Mg2CdZnO4 (R3m)

The starting structure is that of ZnO (Fm-3m), with 1/2 of the Zn replaced by Mg and 1/4 of the Zn replaced by Cd in one ordered arrangement.

Method
Our DFT code relaxed the cell in PBE, with our DFT code's soft PAW datasets, plane waves to 420 eV, Gaussian smearing of 0.1 eV. That geometry also served for the hybrid HSE03 (our DFT code) and PBE+U (Quantum ESPRESSO; U = 7 eV on Zn 3d with atomic projectors). A copy was also relaxed with the machine-learned potential SevenNet-l3i5.

Computing times, on virtual CPUs of a shared Intel Xeon (Granite Rapids) server
Method | k-points | One run
PBE (our DFT code) | 13×13×13 | 2.4 min on 2 CPUs
PBE+U (Quantum ESPRESSO) | 13×13×13 | not given
LAK (VASP) | 13×13×13 | not given
HSE03 (our DFT code) | 7×7×7 | 1.7 min on 4 CPUs
SevenNet-l3i5 | n/a | under 1 s on 1 CPU
One run is the wall time to compute the 8-atom cell from scratch, at fixed geometry with those k-points, plus any analysis of its bands, orbitals and charges, which differs between methods.

Properties
Property | Method and value
Band gap (eV) | PBE gives 1.40, HSE03 gives 2.69, PBE+U gives 1.54
Formation energy (eV/atom) | PBE gives −1.876, SevenNet-l3i5 gives −1.900
Volume per atom (Å³) | PBE gives 10.71, SevenNet-l3i5 gives 10.72
Bulk modulus (GPa) | SevenNet-l3i5 gives 150
Harmonic-mean electron mass (m_e) | PBE gives 0.242
Harmonic-mean hole mass (m_e) | PBE gives 1.15

In PBE the gap is direct; the valence edge is mainly O p.

Stability
At 0 K, SevenNet-l3i5 finds no imaginary vibration in a supercell of 32 atoms.

Structure
The crystal is trigonal (R3m). Its primitive cell in POSCAR format:
Mg2CdZnO4
1.0
-3.1023 0 0
1.5511 -2.6866 0
1.5511 0.8955 10.284
O Mg Zn Cd
4 2 1 1
Direct
0.243 0.6215 0.8644
0.7541 0.8771 0.6312
0.2666 0.1333 0.3998
0.736 0.368 0.104
0.4997 0.2498 0.7495
0.0084 0.5042 0.5126
0.9912 0.9956 0.9868
0.501 0.7505 0.2515

Mg has 6 O at 2.13 to 2.17 Å; Zn has 6 O at 2.16 to 2.19 Å; Cd has 6 O at 2.35 Å.